Relaxed structures: Ca2BiTaO6

In Ca2BiTaO6, every Ca atom was replaced by Sr, Sn or Pb. Each began in the structure of Ca2BiTaO6, and the atoms and the lattice relaxed within its symmetry.

Ca2BiTaO6 (Pmm2), unstable to distortion according to a learned potential, relaxed in r2SCAN+rVV10:
{"group": "Pmm2", "cell": {"a": 3.866, "b": 7.725, "c": 5.384}, "sites": [["Bi", "1d", 0.5, 0.5, 0.3613], ["Ca", "2g", 0, 0.2761, 0.8025], ["O", "1a", 0, 0, 0.5187], ["O", "1b", 0, 0.5, 0.5483], ["O", "1c", 0.5, 0, 0.0841], ["O", "1d", 0.5, 0.5, 0.9508], ["O", "2h", 0.5, 0.2275, 0.564], ["Ta", "1c", 0.5, 0, 0.4235]]}

Ca2BiTaO6 (Pmm2), unstable to distortion according to a learned potential, relaxed in rVV10:
{"group": "Pmm2", "cell": {"a": 3.929, "b": 7.833, "c": 5.449}, "sites": [["Bi", "1d", 0.5, 0.5, 0.3608], ["Ca", "2g", 0, 0.2751, 0.7996], ["O", "1a", 0, 0, 0.5129], ["O", "1b", 0, 0.5, 0.5502], ["O", "1c", 0.5, 0, 0.0835], ["O", "1d", 0.5, 0.5, 0.9537], ["O", "2h", 0.5, 0.226, 0.5681], ["Ta", "1c", 0.5, 0, 0.423]]}

Sr2BiTaO6 (Pmm2), unstable to distortion according to a learned potential, relaxed in r2SCAN+rVV10:
{"group": "Pmm2", "cell": {"a": 3.966, "b": 7.723, "c": 5.376}, "sites": [["Bi", "1d", 0.5, 0.5, 0.3924], ["O", "1a", 0, 0, 0.4305], ["O", "1b", 0, 0.5, 0.5663], ["O", "1c", 0.5, 0, 0.0454], ["O", "1d", 0.5, 0.5, 0.9794], ["O", "2h", 0.5, 0.2155, 0.5601], ["Sr", "2g", 0, 0.2605, 0.8467], ["Ta", "1c", 0.5, 0, 0.392]]}

Sn2BiTaO6 (Pmm2), unstable to distortion according to a learned potential, relaxed in r2SCAN+rVV10:
{"group": "Pmm2", "cell": {"a": 3.844, "b": 7.93, "c": 5.257}, "sites": [["Bi", "1d", 0.5, 0.5, 0.3508], ["O", "1a", 0, 0, 0.5223], ["O", "1b", 0, 0.5, 0.5649], ["O", "1c", 0.5, 0, 0.0869], ["O", "1d", 0.5, 0.5, 0.9246], ["O", "2h", 0.5, 0.235, 0.5508], ["Sn", "2g", 0, 0.2835, 0.8223], ["Ta", "1c", 0.5, 0, 0.4236]]}

Pb2BiTaO6 (Pmm2), unstable to distortion according to a learned potential, relaxed in r2SCAN+rVV10:
{"group": "Pmm2", "cell": {"a": 3.913, "b": 7.922, "c": 5.313}, "sites": [["Bi", "1d", 0.5, 0.5, 0.3706], ["O", "1a", 0, 0, 0.4905], ["O", "1b", 0, 0.5, 0.5659], ["O", "1c", 0.5, 0, 0.0708], ["O", "1d", 0.5, 0.5, 0.9493], ["O", "2h", 0.5, 0.2285, 0.5443], ["Pb", "2g", 0, 0.272, 0.8375], ["Ta", "1c", 0.5, 0, 0.4091]]}

Sr2BiTaO6 (Pmm2), held on the lattice of Ca2BiTaO6, relaxed in r2SCAN+rVV10:
{"group": "Pmm2", "cell": {"a": 3.866, "b": 7.725, "c": 5.384}, "sites": [["Bi", "1d", 0.5, 0.5, 0.3871], ["O", "1a", 0, 0, 0.448], ["O", "1b", 0, 0.5, 0.5699], ["O", "1c", 0.5, 0, 0.0461], ["O", "1d", 0.5, 0.5, 0.9724], ["O", "2h", 0.5, 0.2182, 0.5544], ["Sr", "2g", 0, 0.2616, 0.8475], ["Ta", "1c", 0.5, 0, 0.3924]]}

Sr2BiTaO6 (Pmm2), held on the lattice of Ca2BiTaO6, relaxed in rVV10:
{"group": "Pmm2", "cell": {"a": 3.929, "b": 7.834, "c": 5.449}, "sites": [["Bi", "1d", 0.5, 0.5, 0.3934], ["O", "1a", 0, 0, 0.4207], ["O", "1b", 0, 0.5, 0.5789], ["O", "1c", 0.5, 0, 0.0385], ["O", "1d", 0.5, 0.5, 0.9817], ["O", "2h", 0.5, 0.2141, 0.5588], ["Sr", "2g", 0, 0.2596, 0.8512], ["Ta", "1c", 0.5, 0, 0.3864]]}
